Relaxed structures: ScVO4

Biaxial strain was applied to ScVO4 in the (001) plane. Positive strain is tensile. The atoms and the rest of the lattice relaxed, so that the only stress is the imposed one.

ScVO4 (I41/a), -1% biaxial strain in the (001) plane, relaxed in HSE06 (VASP):
{"group": "I4_1/a", "origin": 2, "cell": {"a": 4.8, "c": 10.761}, "sites": [["O", "16f", 0.162, 0.489, 0.794], ["Sc", "4b", 0, 0.25, 0.625], ["V", "4a", 0, 0.25, 0.125]]}

ScVO4 (I41/a), -1% biaxial strain in the (001) plane, relaxed in PBEsol (Quantum ESPRESSO):
{"group": "I4_1/a", "origin": 2, "cell": {"a": 4.79, "c": 10.651}, "sites": [["O", "16f", 0.1644, 0.4874, 0.7924], ["Sc", "4b", 0, 0.25, 0.625], ["V", "4a", 0, 0.25, 0.125]]}

ScVO4 (I41/a), -1% biaxial strain in the (001) plane, relaxed in r2SCAN (VASP):
{"group": "I4_1/a", "origin": 2, "cell": {"a": 4.816, "c": 10.733}, "sites": [["O", "16f", 0.1638, 0.4885, 0.7929], ["Sc", "4b", 0, 0.25, 0.625], ["V", "4a", 0, 0.25, 0.125]]}

ScVO4 (I41/a), -0.5% biaxial strain in the (001) plane, relaxed in HSE06 (VASP):
{"group": "I4_1/a", "origin": 2, "cell": {"a": 4.824, "c": 10.707}, "sites": [["O", "16f", 0.1608, 0.4892, 0.7938], ["Sc", "4b", 0, 0.25, 0.625], ["V", "4a", 0, 0.25, 0.125]]}

ScVO4 (I41/a), -0.5% biaxial strain in the (001) plane, relaxed in PBEsol (Quantum ESPRESSO):
{"group": "I4_1/a", "origin": 2, "cell": {"a": 4.815, "c": 10.599}, "sites": [["O", "16f", 0.1634, 0.4877, 0.7922], ["Sc", "4b", 0, 0.25, 0.625], ["V", "4a", 0, 0.25, 0.125]]}

ScVO4 (I41/a), -0.5% biaxial strain in the (001) plane, relaxed in r2SCAN (VASP):
{"group": "I4_1/a", "origin": 2, "cell": {"a": 4.841, "c": 10.681}, "sites": [["O", "16f", 0.1628, 0.4888, 0.7927], ["Sc", "4b", 0, 0.25, 0.625], ["V", "4a", 0, 0.25, 0.125]]}

ScVO4 (I41/a), +0.5% biaxial strain in the (001) plane, relaxed in HSE06 (VASP):
{"group": "I4_1/a", "origin": 2, "cell": {"a": 4.873, "c": 10.603}, "sites": [["O", "16f", 0.1582, 0.4898, 0.7932], ["Sc", "4b", 0, 0.25, 0.625], ["V", "4a", 0, 0.25, 0.125]]}

ScVO4 (I41/a), +0.5% biaxial strain in the (001) plane, relaxed in PBEsol (Quantum ESPRESSO):
{"group": "I4_1/a", "origin": 2, "cell": {"a": 4.863, "c": 10.5}, "sites": [["O", "16f", 0.1611, 0.4882, 0.7918], ["Sc", "4b", 0, 0.25, 0.625], ["V", "4a", 0, 0.25, 0.125]]}

ScVO4 (I41/a), +0.5% biaxial strain in the (001) plane, relaxed in r2SCAN (VASP):
{"group": "I4_1/a", "origin": 2, "cell": {"a": 4.889, "c": 10.583}, "sites": [["O", "16f", 0.1604, 0.4893, 0.7923], ["Sc", "4b", 0, 0.25, 0.625], ["V", "4a", 0, 0.25, 0.125]]}

ScVO4 (I41/a), +1% biaxial strain in the (001) plane, relaxed in HSE06 (VASP):
{"group": "I4_1/a", "origin": 2, "cell": {"a": 4.897, "c": 10.554}, "sites": [["O", "16f", 0.1566, 0.49, 0.7929], ["Sc", "4b", 0, 0.25, 0.625], ["V", "4a", 0, 0.25, 0.125]]}

ScVO4 (I41/a), +1% biaxial strain in the (001) plane, relaxed in PBEsol (Quantum ESPRESSO):
{"group": "I4_1/a", "origin": 2, "cell": {"a": 4.887, "c": 10.452}, "sites": [["O", "16f", 0.1597, 0.4884, 0.7915], ["Sc", "4b", 0, 0.25, 0.625], ["V", "4a", 0, 0.25, 0.125]]}

ScVO4 (I41/a), +1% biaxial strain in the (001) plane, relaxed in r2SCAN (VASP):
{"group": "I4_1/a", "origin": 2, "cell": {"a": 4.914, "c": 10.536}, "sites": [["O", "16f", 0.1591, 0.4896, 0.792], ["Sc", "4b", 0, 0.25, 0.625], ["V", "4a", 0, 0.25, 0.125]]}

ScVO4 (I41/a), +1% biaxial strain in the (001) plane, other dimensions held, relaxed in HSE06 (VASP):
{"group": "I4_1/a", "origin": 2, "cell": {"a": 4.897, "c": 10.653}, "sites": [["O", "16f", 0.157, 0.49, 0.7937], ["Sc", "4b", 0, 0.25, 0.625], ["V", "4a", 0, 0.25, 0.125]]}

ScVO4 (I41/a), +1% biaxial strain in the (001) plane, other dimensions held, relaxed in PBEsol (Quantum ESPRESSO):
{"group": "I4_1/a", "origin": 2, "cell": {"a": 4.887, "c": 10.548}, "sites": [["O", "16f", 0.1598, 0.4883, 0.7922], ["Sc", "4b", 0, 0.25, 0.625], ["V", "4a", 0, 0.25, 0.125]]}

ScVO4 (I41/a), +1% biaxial strain in the (001) plane, other dimensions held, relaxed in r2SCAN (VASP):
{"group": "I4_1/a", "origin": 2, "cell": {"a": 4.914, "c": 10.631}, "sites": [["O", "16f", 0.1593, 0.4894, 0.7927], ["Sc", "4b", 0, 0.25, 0.625], ["V", "4a", 0, 0.25, 0.125]]}
